Crystal record: CoMoSi2 (P4/mmm)

CoMoSi2 was derived from TiVSi2 (Pmm2; itself made from TiSi by substitution) by replacing Ti by Nb, then replacing Nb by Co, then replacing V by Mo.

The DFT code relaxed the cell in PBE, with the DFT code's soft PAW datasets, plane waves to 420 eV, Gaussian smearing of 0.1 eV. A copy was also relaxed with the machine-learned potential PET-OMat-S and r2SCAN.

Computing times, on virtual CPUs of a shared Intel Xeon (Granite Rapids) server
Method | k-points | One run
PBE | 9×11×10 | 30 s on 1 CPU
r2SCAN | 9×11×10 | 68 s on 1 CPU
PET-OMat-S | n/a | under 1 s on 1 CPU
One run is the wall time to compute the 4-atom cell from scratch, at fixed geometry with those k-points, plus any analysis of its bands, orbitals and charges, which differs between methods.

A machine-learned potential finds that this structure, once disturbed, distorts and gains at least 53 meV per atom. The density of states is a broadened average over interpolated bands, and can be 20% or more from the value at the Fermi level itself. The properties listed below are for a state with no moment on Co. The Fermi velocity is from interpolated bands, which at times puts it 10 to 20% too low.

The crystal is tetragonal (P4/mmm). Its primitive cell in POSCAR format:
CoMoSi2
1.0
4.1037 0 0
0 2.9837 0
0 0 4.1034
Si Co Mo
2 1 1
Direct
0 0.5 0.5508
0.5 0.5 0.0508
0 0 0.0508
0.5 0 0.5508

Property | Method and value
Formation energy (eV/atom) | PBE gives −0.267, PET-OMat-S gives −0.282
Volume per atom (Å³) | PBE gives 12.56, PET-OMat-S gives 12.53, r2SCAN gives 12.24
Bulk modulus (GPa) | PET-OMat-S gives 200
Density of states at E_F (states/eV per atom) | PBE gives 0.73, r2SCAN gives 0.65
Highest phonon at Γ (cm⁻¹) | PBE gives 403, PET-OMat-S gives 404
Mean Fermi velocity (10⁵ m/s) | PBE gives 3.9, r2SCAN gives 4.1

It has no band gap in PBE, and the states at the Fermi level are mainly Mo d and Co d.

At 0 K, PBE finds no imaginary vibration at the zone centre, though PET-OMat-S finds it unstable, with imaginary vibration in a supercell of 64 atoms (down to 102i cm⁻¹).